Cs3RbLi4Si2O8 (P1)

Cs3RbLi4Si2O8 was modelled from Rb2Li2SiO4 (P-1) by replacing 75% of the Rb by Cs in an ordered pattern.

How was it computed?
VASP relaxed the cell in r2SCAN, with PBE PAW potentials (Li_sv, O, Si, Rb_sv, Cs_sv), a 520 eV cutoff, Gaussian smearing of 0.02 eV. That geometry also served for the hybrid HSE06 (VASP). A copy was also relaxed with PBEsol (VASP).

Computing times, on virtual CPUs of a shared Intel Xeon server
Method | k-points | One run
r2SCAN (VASP) | 4×4×3 | 7 min on 2 CPUs
PBEsol (VASP) | 4×4×3 | 5.3 min on 1 CPU
MS-PBEl (VASP) | 4×4×3 | 11 min on 1 CPU
mBJ (VASP) | 4×4×3 | 10 min on 1 CPU
PBE0 (VASP) | 2×2×2 | 3.1 min on 8 CPUs
HSE06 (VASP) | 2×2×2 | 3.4 min on 8 CPUs
One run is the wall time to compute the 18-atom cell from scratch, at fixed geometry with those k-points, plus any analysis of its bands, orbitals and charges, which differs between methods.

Where are the atoms?
The crystal is triclinic (P1). Its primitive cell in extended XYZ format, in Å:
18
Lattice="5.5486 -0.0538 0.0186 0.3735 5.7433 0.0395 2.2648 0.8544 8.6957" pbc="T T T"
Li 2.286 3.752 3.699
Li 5.9 2.796 5.063
Li 3.457 1.417 3.831
Li 4.738 5.13 4.916
O 2.293 2.559 5.29
O 5.884 3.976 3.474
O 3.372 1.875 7.7
O 4.848 4.566 1.022
O 3.582 5.276 3.368
O 4.625 1.294 5.343
O 4.571 3.776 6.221
O 3.571 2.787 2.561
Si 3.684 2.384 6.192
Si 4.503 4.146 2.552
Cs 0.827 1.123 2.393
Cs 7.376 5.409 6.396
Cs 6.224 2.392 8.575
Rb 1.94 4.235 0.188

What is known of its stability?
At 0 K, the machine-learned potential SevenNet-0+D3(BJ) finds no imaginary vibration in a supercell of 72 atoms.

What does the calculation predict?
Property | r2SCAN | HSE06 | PBEsol
Band gap (eV) | 4.85 | 5.76 | 4.17
Formation energy (eV/atom) | −2.420 | n/a | −2.273
Volume per atom (Å³) | 15.38 | n/a | 15.16
Harmonic-mean electron mass (m_e) | 0.489 | n/a | 0.442

In r2SCAN the gap is indirect; the valence edge is mainly O p.